Computed properties of Y2In2AlN5 (R-3m)

Y2In2AlN5 was derived from Y2Sc2AlN5 (R-3m; itself made from ScN by substitution) by replacing Sc by In.

The geometry is from PBEsol (VASP, 520 eV cutoff) under symmetry constraints. Single-point runs followed with LAK (VASP). Values from the machine-learned potential MACE-MPA-0+D3(BJ) follow a separate relaxation.

Computing times, on virtual CPUs of a shared server
Method | k-points | One run
PBEsol (VASP) | 8×8×8 | 2.6 min on 2 CPUs
LAK (VASP) | 8×8×8 | 5.2 min on 4 CPUs
MACE-MPA-0+D3(BJ) | n/a | under 1 s on 1 CPU
One run is the wall time to compute the 10-atom cell from scratch, at fixed geometry with those k-points, plus any analysis of its bands, orbitals and charges, which differs between methods.

In PBEsol, the valence edge lies off the points of symmetry and was only roughly located, which at times puts the hole mass 10% or more off.

The crystal is trigonal (R-3m). Its primitive cell in extended XYZ format, in Å:
10
Lattice="1.6511 2.8597 0 1.6511 -2.8597 0 0 1.9065 -13.1332" pbc="T T T"
N 1.651 -0.953 -9.252
N 1.651 2.86 -12.026
N 1.651 -0.953 -1.108
N 1.651 2.86 -3.881
N 1.651 0.953 -6.567
Al 0 0 0
In 1.651 2.86 -7.911
In 1.651 -0.953 -5.223
Y 1.651 0.953 -10.621
Y 1.651 0.953 -2.512

Y has 6 N at 2.35 to 2.37 Å; Al has 6 N at 2.20 Å; In has 6 N at 2.33 Å.

Property | Method and value
Band gap (eV) | PBEsol gives 1.36, LAK gives 2.16
Formation energy (eV/atom) | PBEsol gives −0.873, MACE-MPA-0+D3(BJ) gives −0.875
Volume per atom (Å³) | PBEsol gives 12.40, MACE-MPA-0+D3(BJ) gives 12.46
Bulk modulus (GPa) | MACE-MPA-0+D3(BJ) gives 172
Harmonic-mean electron mass (m_e) | PBEsol gives 0.378
Harmonic-mean hole mass (m_e) | PBEsol gives 0.62

In PBEsol the gap is indirect; the valence edge is mainly N p; the conduction edge is mainly Y d.

At 0 K, MACE-MPA-0+D3(BJ) finds no imaginary vibration in a supercell of 40 atoms.